Relaxed structures: Sc3ZnO

In Sc3ZnO, one O atom in 7 was replaced by N or F. All runs used one cell of 35 atoms, in which the atoms and the lattice relaxed.

Sc3ZnO (Pm-3m), relaxed in r2SCAN+rVV10:
{"group": "Pm-3m", "cell": {"a": 4.333}, "sites": [["O", "1b", 0.5, 0.5, 0.5], ["Sc", "3c", 0, 0.5, 0.5], ["Zn", "1a", 0, 0, 0]]}

Sc3ZnO (started in Pm-3m), relaxed in HSE12:
{"group": "R-3m", "cell": {"a": 6.15, "c": 7.533}, "sites": [["O", "3b", 0, 0, 0.5], ["Sc", "9e", 0, 0.5, 0], ["Zn", "3a", 0, 0, 0]]}

N substituting for O in Sc3ZnO (Pm-3m), 1 in 7, relaxed in r2SCAN:
{"group": "R-3", "cell": {"a": 16.282, "c": 7.538}, "sites": [["N", "3b", 0, 0, 0.5], ["O", "18f", 0.0478, 0.2382, 0.1665], ["Sc", "9e", 0, 0.5, 0], ["Sc", "18f", 0.0237, 0.1182, 0.3345], ["Sc", "18f", 0.024, 0.6191, 0.3333], ["Sc", "18f", 0.0713, 0.8571, 0], ["Zn", "3a", 0, 0, 0], ["Zn", "18f", 0.0478, 0.239, 0.6673]]}

N substituting for O in Sc3ZnO (Pm-3m), 1 in 7, relaxed in PBEsol:
{"group": "R-3", "cell": {"a": 16.155, "c": 7.478}, "sites": [["N", "3b", 0, 0, 0.5], ["O", "18f", 0.0478, 0.2382, 0.1664], ["Sc", "9e", 0, 0.5, 0], ["Sc", "18f", 0.0237, 0.1183, 0.3344], ["Sc", "18f", 0.024, 0.6191, 0.3334], ["Sc", "18f", 0.0713, 0.8571, 0], ["Zn", "3a", 0, 0, 0], ["Zn", "18f", 0.0478, 0.239, 0.6673]]}

N substituting for O in Sc3ZnO (Pm-3m), 1 in 7, relaxed in r2SCAN+rVV10:
{"group": "R-3", "cell": {"a": 16.236, "c": 7.515}, "sites": [["N", "3b", 0, 0, 0.5], ["O", "18f", 0.0478, 0.2382, 0.1665], ["Sc", "9e", 0, 0.5, 0], ["Sc", "18f", 0.0237, 0.1183, 0.3344], ["Sc", "18f", 0.024, 0.6191, 0.3333], ["Sc", "18f", 0.0713, 0.8571, 0], ["Zn", "3a", 0, 0, 0], ["Zn", "18f", 0.0478, 0.239, 0.6673]]}

N substituting for O in Sc3ZnO (Pm-3m), 1 in 7, relaxed in HSE06:
{"group": "R-3", "cell": {"a": 16.31, "c": 7.55}, "sites": [["N", "3b", 0, 0, 0.5], ["O", "18f", 0.0478, 0.2381, 0.1666], ["Sc", "9e", 0, 0.5, 0], ["Sc", "18f", 0.0237, 0.1181, 0.3346], ["Sc", "18f", 0.024, 0.6191, 0.3333], ["Sc", "18f", 0.0713, 0.8571, 0], ["Zn", "3a", 0, 0, 0], ["Zn", "18f", 0.0478, 0.2391, 0.6674]]}

N substituting for O in Sc3ZnO (Pm-3m), 1 in 7, relaxed in HSE12:
{"group": "R-3", "cell": {"a": 16.293, "c": 7.543}, "sites": [["N", "3b", 0, 0, 0.5], ["O", "18f", 0.0478, 0.2381, 0.1667], ["Sc", "9e", 0, 0.5, 0], ["Sc", "18f", 0.0237, 0.1182, 0.3346], ["Sc", "18f", 0.024, 0.6191, 0.3332], ["Sc", "18f", 0.0713, 0.8571, 0], ["Zn", "3a", 0, 0, 0], ["Zn", "18f", 0.0478, 0.2391, 0.6674]]}

F substituting for O in Sc3ZnO (Pm-3m), 1 in 7, relaxed in r2SCAN:
{"group": "R-3", "cell": {"a": 16.295, "c": 7.543}, "sites": [["F", "3b", 0, 0, 0.5], ["O", "18f", 0.0479, 0.2394, 0.1646], ["Sc", "9e", 0, 0.5, 0], ["Sc", "18f", 0.0237, 0.6194, 0.3346], ["Sc", "18f", 0.0243, 0.1221, 0.3289], ["Sc", "18f", 0.0717, 0.8567, 0], ["Zn", "3a", 0, 0, 0], ["Zn", "18f", 0.0474, 0.237, 0.6657]]}

F substituting for O in Sc3ZnO (Pm-3m), 1 in 7, relaxed in PBEsol:
{"group": "R-3", "cell": {"a": 16.163, "c": 7.482}, "sites": [["F", "3b", 0, 0, 0.5], ["O", "18f", 0.0479, 0.2393, 0.1647], ["Sc", "9e", 0, 0.5, 0], ["Sc", "18f", 0.0237, 0.6194, 0.3345], ["Sc", "18f", 0.0243, 0.1221, 0.3289], ["Sc", "18f", 0.0717, 0.8567, 0], ["Zn", "3a", 0, 0, 0], ["Zn", "18f", 0.0474, 0.237, 0.6657]]}

F substituting for O in Sc3ZnO (Pm-3m), 1 in 7, relaxed in r2SCAN+rVV10:
{"group": "R-3", "cell": {"a": 16.244, "c": 7.52}, "sites": [["F", "3b", 0, 0, 0.5], ["O", "18f", 0.0479, 0.2393, 0.1646], ["Sc", "9e", 0, 0.5, 0], ["Sc", "18f", 0.0237, 0.6194, 0.3345], ["Sc", "18f", 0.0243, 0.122, 0.329], ["Sc", "18f", 0.0717, 0.8567, 0], ["Zn", "3a", 0, 0, 0], ["Zn", "18f", 0.0474, 0.237, 0.6657]]}

F substituting for O in Sc3ZnO (Pm-3m), 1 in 7, relaxed in HSE06:
{"group": "R-3", "cell": {"a": 16.329, "c": 7.56}, "sites": [["F", "3b", 0, 0, 0.5], ["O", "18f", 0.048, 0.2396, 0.1642], ["Sc", "9e", 0, 0.5, 0], ["Sc", "18f", 0.0237, 0.6194, 0.3346], ["Sc", "18f", 0.0244, 0.1224, 0.3284], ["Sc", "18f", 0.0717, 0.8567, 0], ["Zn", "3a", 0, 0, 0], ["Zn", "18f", 0.0474, 0.2369, 0.6656]]}

F substituting for O in Sc3ZnO (Pm-3m), 1 in 7, relaxed in HSE12:
{"group": "R-3", "cell": {"a": 16.31, "c": 7.552}, "sites": [["F", "3b", 0, 0, 0.5], ["O", "18f", 0.048, 0.2396, 0.1642], ["Sc", "9e", 0, 0.5, 0], ["Sc", "18f", 0.0237, 0.6194, 0.3346], ["Sc", "18f", 0.0244, 0.1224, 0.3285], ["Sc", "18f", 0.0717, 0.8567, 0], ["Zn", "3a", 0, 0, 0], ["Zn", "18f", 0.0474, 0.2369, 0.6656]]}
